Computed properties of AuGa2AlAs4 (I-42m)

AuGa2AlAs4 was derived from InGa2AlSb4 (I-42m; itself made from GaSb by substitution) by replacing Sb by As, then replacing In by Au.

Method
We optimised the atoms and lattice with plane-wave r2SCAN, keeping the symmetry. For comparison we relaxed it with the hybrid HSE06 and PBEsol.

Computing times, on virtual CPUs of a shared AMD EPYC server
Method | k-points | One run
r2SCAN | 8×8×8 | 2 min on 1 CPU
PBEsol | 8×8×8 | 71 s on 1 CPU
r2SCAN+SOC | 8×8×8 | 1.8 min on 2 CPUs
HSE06 | 8×8×8 | 52 s on 16 CPUs
One run is the wall time to compute the 8-atom cell from scratch, at fixed geometry with those k-points, plus any analysis of its bands, orbitals and charges, which differs between methods.

HSE06 tends to make a metal's bands too wide and its moments too large, so a GGA is often nearer to measurement. The density of states is a broadened average over interpolated bands, and can be 20% or more from the value at the Fermi level itself.

Structure
The crystal is tetragonal (I-42m). Its primitive cell in JSON:
{"lattice_angstrom": [[-2.7874, 2.7874, 5.9565], [2.7874, -2.7874, 5.9565], [2.7874, 2.7874, -5.9565]], "species": ["Al", "Ga", "Ga", "Au", "As", "As", "As", "As"], "fractional": [[0.0, 0.0, 0.0], [0.75, 0.25, 0.5], [0.25, 0.75, 0.5], [0.5, 0.5, 0.0], [0.3746, 0.8823, 0.0], [0.8823, 0.3746, 0.0], [0.1177, 0.1177, 0.4922], [0.6254, 0.6254, 0.5078]]}

Properties
Formation energy (eV/atom): r2SCAN gives −0.243, HSE06 gives −0.213, PBEsol gives −0.132
Volume per atom (Å³): r2SCAN gives 23.14, HSE06 gives 23.24, PBEsol gives 22.97
Density of states at E_F (states/eV per atom): r2SCAN gives 0.44, HSE06 gives 0.35, PBEsol gives 0.44
Highest phonon at Γ (cm⁻¹): r2SCAN gives 330, HSE06 gives 328, PBEsol gives 323

It has no band gap in r2SCAN, and the states at the Fermi level are mainly As p. It has none in HSE06 either.

Stability
At 0 K, r2SCAN finds no imaginary vibration at the zone centre, though PBEsol finds almost no stiffness against one strain.